Relaxed structures: CaWF6

In CaWF6, every W atom was replaced by Ti, Mo or Sn. Each began in the structure of CaWF6, and the atoms and the lattice relaxed within its symmetry.

CaWF6 (Fm-3m), relaxed in PBEsol (VASP):
{"group": "Fm-3m", "cell": {"a": 8.404}, "sites": [["Ca", "4a", 0, 0, 0], ["F", "24e", 0, 0, 0.2661], ["W", "4b", 0, 0, 0.5]]}

CaWF6 (Fm-3m), relaxed in r2SCAN-L (VASP):
{"group": "Fm-3m", "cell": {"a": 8.427}, "sites": [["Ca", "4a", 0, 0, 0], ["F", "24e", 0, 0, 0.2655], ["W", "4b", 0, 0, 0.5]]}

CaTiF6 (Fm-3m), relaxed in r2SCAN-L (VASP):
{"group": "Fm-3m", "cell": {"a": 8.241}, "sites": [["Ca", "4a", 0, 0, 0], ["F", "24e", 0, 0, 0.2723], ["Ti", "4b", 0, 0, 0.5]]}

CaMoF6 (Fm-3m), spin-polarized, relaxed in r2SCAN (VASP):
{"group": "Fm-3m", "cell": {"a": 8.42}, "sites": [["Ca", "4a", 0, 0, 0], ["F", "24e", 0, 0, 0.2671], ["Mo", "4b", 0, 0, 0.5]]}

CaMoF6 (Fm-3m), spin-polarized, relaxed in PBEsol (VASP):
{"group": "Fm-3m", "cell": {"a": 8.384}, "sites": [["Ca", "4a", 0, 0, 0], ["F", "24e", 0, 0, 0.267], ["Mo", "4b", 0, 0, 0.5]]}

CaSnF6 (Fm-3m), relaxed in r2SCAN (VASP):
{"group": "Fm-3m", "cell": {"a": 8.445}, "sites": [["Ca", "4a", 0, 0, 0], ["F", "24e", 0, 0, 0.2662], ["Sn", "4b", 0, 0, 0.5]]}

CaSnF6 (Fm-3m), relaxed in PBEsol (VASP):
{"group": "Fm-3m", "cell": {"a": 8.435}, "sites": [["Ca", "4a", 0, 0, 0], ["F", "24e", 0, 0, 0.2652], ["Sn", "4b", 0, 0, 0.5]]}

CaSnF6 (Fm-3m), relaxed in r2SCAN-L (VASP):
{"group": "Fm-3m", "cell": {"a": 8.434}, "sites": [["Ca", "4a", 0, 0, 0], ["F", "24e", 0, 0, 0.2652], ["Sn", "4b", 0, 0, 0.5]]}

CaTiF6 (Fm-3m), held on the lattice of CaWF6, relaxed in r2SCAN (VASP):
{"group": "Fm-3m", "cell": {"a": 8.436}, "sites": [["Ca", "4a", 0, 0, 0], ["F", "24e", 0, 0, 0.2758], ["Ti", "4b", 0, 0, 0.5]]}

CaTiF6 (Fm-3m), held on the lattice of CaWF6, relaxed in PBEsol (VASP):
{"group": "Fm-3m", "cell": {"a": 8.404}, "sites": [["Ca", "4a", 0, 0, 0], ["F", "24e", 0, 0, 0.2754], ["Ti", "4b", 0, 0, 0.5]]}

CaTiF6 (Fm-3m), held on the lattice of CaWF6, relaxed in r2SCAN-L (VASP):
{"group": "Fm-3m", "cell": {"a": 8.427}, "sites": [["Ca", "4a", 0, 0, 0], ["F", "24e", 0, 0, 0.2752], ["Ti", "4b", 0, 0, 0.5]]}
